Relaxed structures: CdTe

In CdTe, every Cd atom was replaced by Mg, Zn or Hg. Each began in the structure of CdTe, and the atoms and the lattice relaxed within its symmetry.

CdTe (P63mc), relaxed in optB88-vdW (SIESTA):
{"group": "P6_3mc", "cell": {"a": 4.668, "c": 7.662}, "sites": [["Cd", "2b", "1/3", "2/3", 0.0004], ["Te", "2b", "1/3", "2/3", 0.3746]]}

HgTe (P63mc), relaxed in PBEsol (VASP):
{"group": "P6_3mc", "cell": {"a": 4.602, "c": 7.553}, "sites": [["Hg", "2b", "1/3", "2/3", 0.0002], ["Te", "2b", "1/3", "2/3", 0.3748]]}

HgTe (P63mc), held on the lattice of CdTe, relaxed in PBEsol (VASP):
{"group": "P6_3mc", "cell": {"a": 4.585, "c": 7.521}, "sites": [["Hg", "2b", "1/3", "2/3", 0.0002], ["Te", "2b", "1/3", "2/3", 0.3748]]}
